InGa3Sb3As7 (R3m)

This crystal was modelled from InGa3Al3P7 (R3m; itself made from AlP by substitution) by replacing P by As, then replacing Al by Sb.

How was it computed?
We optimised the atoms and lattice with plane-wave PBEsol, keeping the symmetry. For comparison we relaxed it with the machine-learned potential PET-MAD-S 1.6 and r2SCAN.

Computing times, on virtual CPUs of a shared AMD EPYC server
Method | k-points | One run
PBEsol | 9×9×9 | 4.9 min on 2 CPUs
r2SCAN | 9×9×9 | 3.4 min on 2 CPUs
HSE06 | 5×5×5 | 2.8 min on 12 CPUs
HISS | 5×5×5 | 2.2 min on 12 CPUs
PET-MAD-S 1.6 | n/a | under 1 s on 1 CPU
One run is the wall time to compute the 14-atom cell from scratch, at fixed geometry with those k-points, plus any analysis of its bands, orbitals and charges, which differs between methods.

An atom moved by 0.9 Å as the cell relaxed, so its bonds may not be those that it was built with. A machine-learned potential finds that this structure, once disturbed, distorts and gains at least 73 meV per atom. The density of states is a broadened average over interpolated bands, and can be 20% or more from the value at the Fermi level itself.

Where are the atoms?
The crystal is trigonal (R3m). Its primitive cell in POSCAR format:
InGa3Sb3As7
1.0
-1.9965 3.4581 0
-1.9965 -3.4581 0
1.9965 -1.1527 27.7275
Sb As Ga In
3 7 3 1
Direct
0.5836 0.2918 0.8755
0.1382 0.5691 0.7074
0.2766 0.1383 0.4149
0.658 0.329 0.987
0.2152 0.6076 0.8228
0.7705 0.8853 0.6558
0.3578 0.1789 0.5367
0.9087 0.4543 0.363
0.4957 0.7479 0.2436
0.0834 0.0417 0.125
0.7087 0.8543 0.563
0.8481 0.4241 0.2722
0.436 0.718 0.1539
0.0194 0.0097 0.0292

What does the calculation predict?
Property | Method and value
Formation energy (eV/atom) | PBEsol gives 0.013, PET-MAD-S 1.6 gives −0.080, r2SCAN gives −0.093
Volume per atom (Å³) | PBEsol gives 27.35, PET-MAD-S 1.6 gives 29.01, r2SCAN gives 29.31
Density of states within 0.4 eV of E_F (states/eV per atom) | PBEsol gives 0.29, r2SCAN gives 0.22

It has no band gap in PBEsol.

What is known of its stability?
At 0 K, PET-MAD-S 1.6 finds a vibration that is very soft or unstable.